Relaxed structures: La4Ni3O8

In La4Ni3O8, one O atom in 16 (site 1 of 3) was replaced by P, Cl or Se. All runs used one cell of 30 atoms, in which the atoms and the lattice relaxed.

La4Ni3O8 (Fmmm), relaxed in r2SCAN:
{"group": "Fmmm", "cell": {"a": 5.559, "b": 5.562, "c": 26.301}, "sites": [["La", "8i", 0, 0, 0.2992], ["La", "8i", 0, 0, 0.4341], ["Ni", "4a", 0, 0, 0], ["Ni", "8i", 0, 0, 0.1243], ["O", "8e", 0.25, 0.25, 0], ["O", "8f", 0.25, 0.25, 0.25], ["O", "16j", 0.25, 0.25, 0.1258]]}

La4Ni3O8 (Fmmm), relaxed in PBEsol:
{"group": "Fmmm", "cell": {"a": 5.509, "b": 5.512, "c": 26.066}, "sites": [["La", "8i", 0, 0, 0.2994], ["La", "8i", 0, 0, 0.4342], ["Ni", "4a", 0, 0, 0], ["Ni", "8i", 0, 0, 0.1226], ["O", "8e", 0.25, 0.25, 0], ["O", "8f", 0.25, 0.25, 0.25], ["O", "16j", 0.25, 0.25, 0.1261]]}

P substituting for O (site 1 of 3) in La4Ni3O8 (Fmmm), 1 in 16, spin-polarized, relaxed in r2SCAN:
{"group": "C2/m", "cell": {"a": 5.671, "b": 26.522, "c": 5.671, "beta": 90.43}, "sites": [["La", "8j", 0.2379, 0.43, 0.2622], ["La", "8j", 0.2494, 0.2023, 0.7502], ["Ni", "4i", 0.2399, 0.5, 0.7399], ["Ni", "8j", 0.2473, 0.1268, 0.2473], ["O", "2b", 0, 0.5, 0], ["O", "2c", 0, 0, 0.5], ["O", "2d", 0, 0.5, 0.5], ["O", "4g", 0, 0.1286, 0], ["O", "4g", 0, 0.2502, 0], ["O", "4g", 0, 0.3728, 0], ["O", "4h", 0, 0.1273, 0.5], ["O", "4h", 0, 0.2499, 0.5], ["O", "4h", 0, 0.37, 0.5], ["P", "2a", 0, 0, 0]]}

P substituting for O (site 1 of 3) in La4Ni3O8 (Fmmm), 1 in 16, spin-polarized, relaxed in PBEsol (doubtful):
{"group": "C2/m", "cell": {"a": 5.58, "b": 26.449, "c": 5.583, "beta": 90.39}, "sites": [["La", "8j", 0.2372, 0.07, 0.7629], ["La", "8j", 0.2496, 0.298, 0.2502], ["Ni", "4i", 0.2397, 0, 0.2396], ["Ni", "8j", 0.2476, 0.3744, 0.7476], ["O", "2a", 0, 0, 0], ["O", "2b", 0, 0.5, 0], ["O", "2c", 0, 0, 0.5], ["O", "4g", 0, 0.1312, 0], ["O", "4g", 0, 0.2502, 0], ["O", "4g", 0, 0.3727, 0], ["O", "4h", 0, 0.1274, 0.5], ["O", "4h", 0, 0.2498, 0.5], ["O", "4h", 0, 0.3707, 0.5], ["P", "2d", 0, 0.5, 0.5]]}

Cl substituting for O (site 1 of 3) in La4Ni3O8 (Fmmm), 1 in 16, spin-polarized, relaxed in r2SCAN:
{"group": "C2/m", "cell": {"a": 5.69, "b": 26.354, "c": 5.691, "beta": 90.35}, "sites": [["Cl", "2a", 0, 0, 0], ["La", "8j", 0.2348, 0.4292, 0.2652], ["La", "8j", 0.2499, 0.2022, 0.75], ["Ni", "4i", 0.2332, 0.5, 0.7332], ["Ni", "8j", 0.2468, 0.125, 0.2467], ["O", "2b", 0, 0.5, 0], ["O", "2c", 0, 0, 0.5], ["O", "2d", 0, 0.5, 0.5], ["O", "4g", 0, 0.1246, 0], ["O", "4g", 0, 0.2495, 0], ["O", "4g", 0, 0.3727, 0], ["O", "4h", 0, 0.1273, 0.5], ["O", "4h", 0, 0.2503, 0.5], ["O", "4h", 0, 0.3713, 0.5]]}

Cl substituting for O (site 1 of 3) in La4Ni3O8 (Fmmm), 1 in 16, spin-polarized, relaxed in PBEsol (doubtful):
{"group": "C2/m", "cell": {"a": 5.599, "b": 26.203, "c": 5.6, "beta": 90.31}, "sites": [["Cl", "2d", 0, 0.5, 0.5], ["La", "8j", 0.2352, 0.07, 0.7647], ["La", "8j", 0.2498, 0.2018, 0.7501], ["Ni", "4i", 0.2355, 0, 0.2352], ["Ni", "8j", 0.247, 0.3763, 0.7471], ["O", "2a", 0, 0, 0], ["O", "2b", 0, 0.5, 0], ["O", "2c", 0, 0, 0.5], ["O", "4g", 0, 0.1292, 0], ["O", "4g", 0, 0.2498, 0], ["O", "4g", 0, 0.3724, 0], ["O", "4h", 0, 0.1276, 0.5], ["O", "4h", 0, 0.2504, 0.5], ["O", "4h", 0, 0.375, 0.5]]}
